Relaxed structures: La3CoInS7

In La3CoInS7, the spins of the Co atoms were started parallel, alternating in sign from one plane of Co to the next, or absent. The atoms, the lattice and the sizes of the moments relaxed in each state.

La3CoInS7 (P63), spins ferromagnetic, relaxed in PBEsol (VASP):
{"group": "P6_3", "cell": {"a": 9.922, "c": 6.253}, "sites": [["Co", "2a", 0, 0, 0.3313], ["In", "2b", "1/3", "2/3", 0.4148], ["La", "6c", 0.1577, 0.7865, 0.9891], ["S", "2b", "1/3", "2/3", 0.7971], ["S", "6c", 0.0742, 0.5156, 0.2544], ["S", "6c", 0.0903, 0.8807, 0.5819]]}

La3CoInS7 (started in P63), spins alternating (0001) planes, relaxed in PBEsol (VASP):
{"group": "P3", "cell": {"a": 9.921, "c": 6.265}, "sites": [["Co", "1a", 0, 0, 0.1677], ["Co", "1a", 0, 0, 0.6733], ["In", "1b", "1/3", "2/3", 0.0856], ["In", "1c", "2/3", "1/3", 0.5832], ["La", "3d", 0.1588, 0.3707, 0.5107], ["La", "3d", 0.372, 0.2155, 0.0094], ["S", "1b", "1/3", "2/3", 0.7035], ["S", "1c", "2/3", "1/3", 0.2018], ["S", "3d", 0.0745, 0.5574, 0.2473], ["S", "3d", 0.0907, 0.2133, 0.9304], ["S", "3d", 0.2075, 0.1171, 0.4079], ["S", "3d", 0.5142, 0.0741, 0.7431]]}

La3CoInS7 (P63), no spin, relaxed in PBEsol (VASP):
{"group": "P6_3", "cell": {"a": 9.944, "c": 6.211}, "sites": [["Co", "2a", 0, 0, 0.3299], ["In", "2b", "1/3", "2/3", 0.4157], ["La", "6c", 0.1557, 0.7851, 0.9906], ["S", "2b", "1/3", "2/3", 0.8002], ["S", "6c", 0.0748, 0.5143, 0.2551], ["S", "6c", 0.0887, 0.8804, 0.5788]]}
